Relaxed structures: Ti6IrCu

In Ti6IrCu, a fraction x of the Cu atoms was replaced by Ni. Every composition used one cell of 16 atoms with 2 of these sites, and the atoms and the lattice relaxed.

Ti12Ir2CuNi (Fm-3), relaxed in PBEsol (Quantum ESPRESSO):
{"group": "Fm-3", "cell": {"a": 9.856}, "sites": [["Cu", "4b", 0, 0, 0.5], ["Ir", "8c", 0.25, 0.25, 0.25], ["Ni", "4a", 0, 0, 0], ["Ti", "48h", 0, 0.1235, 0.248]]}
